Relaxed structures: TaSnSSe3

In TaSnSSe3, every Ta atom was replaced by Nb or Mo. Each began in the structure of TaSnSSe3, and the atoms and the lattice relaxed within its symmetry.

TaSnSSe3 (P3m1), relaxed in rVV10 (our DFT code):
{"group": "P3m1", "cell": {"a": 3.612, "c": 12.604}, "sites": [["S", "1a", 0, 0, 0.1238], ["Se", "1a", 0, 0, 0.3732], ["Se", "1c", "2/3", "1/3", 0.6113], ["Se", "1c", "2/3", "1/3", 0.8981], ["Sn", "1a", 0, 0, 0.7547], ["Ta", "1c", "2/3", "1/3", 0.2388]]}

TaSnSSe3 (P3m1), relaxed in r2SCAN+rVV10 (our DFT code):
{"group": "P3m1", "cell": {"a": 3.553, "c": 12.657}, "sites": [["S", "1a", 0, 0, 0.1259], ["Se", "1a", 0, 0, 0.3714], ["Se", "1c", "2/3", "1/3", 0.6163], ["Se", "1c", "2/3", "1/3", 0.8922], ["Sn", "1a", 0, 0, 0.7543], ["Ta", "1c", "2/3", "1/3", 0.24]]}

NbSnSSe3 (P3m1), unstable to distortion according to a learned potential, relaxed in rVV10 (our DFT code):
{"group": "P3m1", "cell": {"a": 3.632, "c": 12.429}, "sites": [["Nb", "1c", "2/3", "1/3", 0.2387], ["S", "1a", 0, 0, 0.1233], ["Se", "1a", 0, 0, 0.3749], ["Se", "1c", "2/3", "1/3", 0.6091], ["Se", "1c", "2/3", "1/3", 0.8997], ["Sn", "1a", 0, 0, 0.7543]]}

NbSnSSe3 (P3m1), unstable to distortion according to a learned potential, relaxed in r2SCAN+rVV10 (our DFT code):
{"group": "P3m1", "cell": {"a": 3.569, "c": 12.554}, "sites": [["Nb", "1c", "2/3", "1/3", 0.2396], ["S", "1a", 0, 0, 0.1252], ["Se", "1a", 0, 0, 0.3724], ["Se", "1c", "2/3", "1/3", 0.6151], ["Se", "1c", "2/3", "1/3", 0.8934], ["Sn", "1a", 0, 0, 0.7542]]}

NbSnSSe3 (P3m1), unstable to distortion according to a learned potential, relaxed in optB88-vdW (CP2K):
{"group": "P3m1", "cell": {"a": 3.63, "c": 12.523}, "sites": [["Nb", "1c", "2/3", "1/3", 0.2375], ["S", "1a", 0, 0, 0.1232], ["Se", "1a", 0, 0, 0.3724], ["Se", "1c", "2/3", "1/3", 0.6115], ["Se", "1c", "2/3", "1/3", 0.8998], ["Sn", "1a", 0, 0, 0.7556]]}

MoSnSSe3 (P3m1), relaxed in rVV10 (our DFT code):
{"group": "P3m1", "cell": {"a": 3.536, "c": 12.801}, "sites": [["Mo", "1c", "2/3", "1/3", 0.2421], ["S", "1a", 0, 0, 0.1279], ["Se", "1a", 0, 0, 0.3711], ["Se", "1c", "2/3", "1/3", 0.6087], ["Se", "1c", "2/3", "1/3", 0.8969], ["Sn", "1a", 0, 0, 0.7532]]}

MoSnSSe3 (P3m1), relaxed in r2SCAN+rVV10 (our DFT code):
{"group": "P3m1", "cell": {"a": 3.493, "c": 12.685}, "sites": [["Mo", "1c", "2/3", "1/3", 0.2426], ["S", "1a", 0, 0, 0.1285], ["Se", "1a", 0, 0, 0.37], ["Se", "1c", "2/3", "1/3", 0.6143], ["Se", "1c", "2/3", "1/3", 0.8914], ["Sn", "1a", 0, 0, 0.7532]]}

MoSnSSe3 (P3m1), relaxed in optB88-vdW (CP2K):
{"group": "P3m1", "cell": {"a": 3.537, "c": 12.913}, "sites": [["Mo", "1c", "2/3", "1/3", 0.2414], ["S", "1a", 0, 0, 0.1283], ["Se", "1a", 0, 0, 0.3689], ["Se", "1c", "2/3", "1/3", 0.6112], ["Se", "1c", "2/3", "1/3", 0.8962], ["Sn", "1a", 0, 0, 0.7541]]}
